Tetragonal NiPb3O4 from first principles

This crystal was modelled from SnO (P4/nmm) by replacing 25% of the Sn by Cu in an ordered pattern, then replacing Cu by Ni, then replacing Sn by Pb.

We optimised the atoms and lattice with plane-wave r2SCAN+rVV10 in VASP, keeping the symmetry. We then ran the hybrid HSE06 (VASP) on the result. For comparison we relaxed it with rev-vdW-DF2 (VASP).

Computing times, on virtual CPUs of a shared Intel Xeon server
Method | k-points | One run
r2SCAN+rVV10 (VASP) | 8×8×8 | 3.4 min on 12 CPUs
rev-vdW-DF2 (VASP) | 8×8×8 | 2.9 min on 6 CPUs
SCAN (VASP) | 8×8×8 | 6.1 min on 2 CPUs
MS-PBEl (VASP) | 8×8×8 | 3.9 min on 6 CPUs
HSE06 (VASP) | 8×8×8 | 62 min on 16 CPUs
sX-LDA (VASP) | 4×4×4 | 21 min on 16 CPUs
HSE06+BSE (VASP) | 6×6×6 | 20 min on 16 CPUs
One run is the wall time to compute the 8-atom cell from scratch, at fixed geometry with those k-points, plus any analysis of its bands, orbitals and charges, which differs between methods. HSE06 (VASP) takes its exact exchange from every second k-point along each axis. The time of a method with +BSE in its name includes its semilocal bands and screening, but not the run whose gap it borrows.

The properties listed below are for a state with no moment on Ni. Spin-orbit coupling is left out of the properties listed below, though the crystal holds Pb. Optical values are for the mean permittivity over polarisations, from direct transitions, broadened by 0.1 eV or more, and lack excitons, local fields and phonons. They have a k-mesh of their own (12×12×12), which can leave them a few per cent off. For HSE06 they come from the transitions of r2SCAN+rVV10, all moved by the difference between the direct gaps, which can jump by a few tenths of an eV where that gap changes its k-point or its bands. The onset of absorption is not the band gap. In tests on known crystals, it was typically 23% too low in PBEsol and 8% too low in r2SCAN, but 9% too high with the hybrid HSE06. In tests on transparent crystals, the index at 589 nm was typically 11% too high in PBEsol and 6% too high in r2SCAN, and 3 or 4% off with the hybrid HSE06.

Band gap (eV): r2SCAN+rVV10 gives 0.65, HSE06 gives 2.31, rev-vdW-DF2 gives 0.24
Formation energy (eV/atom): r2SCAN+rVV10 gives −1.180, rev-vdW-DF2 gives −1.109
Volume per atom (Å³): r2SCAN+rVV10 gives 18.43, rev-vdW-DF2 gives 18.87
Onset of strong absorption (10 per μm), in eV: r2SCAN+rVV10 gives 2.76, HSE06 gives 3.35, rev-vdW-DF2 gives 2.35
Reflectance at 589 nm (%): r2SCAN+rVV10 gives 20.9, HSE06 gives 17.3, rev-vdW-DF2 gives 24.6

In r2SCAN+rVV10 the gap is indirect; the valence edge is mainly Ni d and O p. Excitons were added by the Bethe-Salpeter equation (HSE06+BSE, in VASP), on r2SCAN bands moved rigidly to the gap of HSE06. In tests, such excitons' binding energies lay 10 to 90% above those of published calculations. The ions are held still. In a polar crystal their screening weakens the real binding, at times severalfold if it is well under 1 eV. In HSE06+BSE, the lowest direct exciton's binding energy is 1.04 eV. The binding energy counts from the smallest direct gap, and that exciton is dark or weak.

data_NiPb3O4
_symmetry_space_group_name_H-M 'I4mm'
_symmetry_Int_Tables_number 107
_cell_length_a 5.471
_cell_length_b 5.471
_cell_length_c 9.851
_cell_angle_alpha 90
_cell_angle_beta 90
_cell_angle_gamma 90
loop_
_atom_site_label
_atom_site_fract_x
_atom_site_fract_y
_atom_site_fract_z
O1 0.2591 0.2591 0.2645
Ni1 0 0 0.7818
Pb1 0 0 0.3891
Pb2 0 0.5 0.1355